Relaxed structures: Rb2SbBr6

Biaxial strain was applied to Rb2SbBr6 in the (001) plane. Positive strain is tensile. Indices refer to the conventional cell of the ordered crystal (Fm-3m). The atoms and the rest of the lattice relaxed, so that the only stress is the imposed one.

Rb2SbBr6 (Fm-3m), -1% biaxial strain in the (001) plane, relaxed in PBEsol (VASP):
{"group": "I4/mmm", "cell": {"a": 7.431, "c": 10.73}, "sites": [["Br", "4e", 0, 0, 0.2501], ["Br", "8h", 0.2457, 0.2457, 0], ["Rb", "4d", 0, 0.5, 0.25], ["Sb", "2b", 0, 0, 0.5]]}

Rb2SbBr6 (Fm-3m), -2% biaxial strain in the (001) plane, relaxed in PBEsol (VASP):
{"group": "I4/mmm", "cell": {"a": 7.356, "c": 10.848}, "sites": [["Br", "4e", 0, 0, 0.2523], ["Br", "8h", 0.2437, 0.2437, 0], ["Rb", "4d", 0, 0.5, 0.25], ["Sb", "2b", 0, 0, 0.5]]}

Rb2SbBr6 (Fm-3m), -3% biaxial strain in the (001) plane, relaxed in PBEsol (VASP):
{"group": "I4/mmm", "cell": {"a": 7.281, "c": 10.973}, "sites": [["Br", "4e", 0, 0, 0.2546], ["Br", "8h", 0.2416, 0.2416, 0], ["Rb", "4d", 0, 0.5, 0.25], ["Sb", "2b", 0, 0, 0.5]]}

Rb2SbBr6 (Fm-3m), -3% biaxial strain in the (001) plane, other dimensions held, relaxed in PBEsol (VASP):
{"group": "I4/mmm", "cell": {"a": 7.281, "c": 10.616}, "sites": [["Br", "4e", 0, 0, 0.2482], ["Br", "8h", 0.2419, 0.2419, 0], ["Rb", "4d", 0, 0.5, 0.25], ["Sb", "2b", 0, 0, 0.5]]}
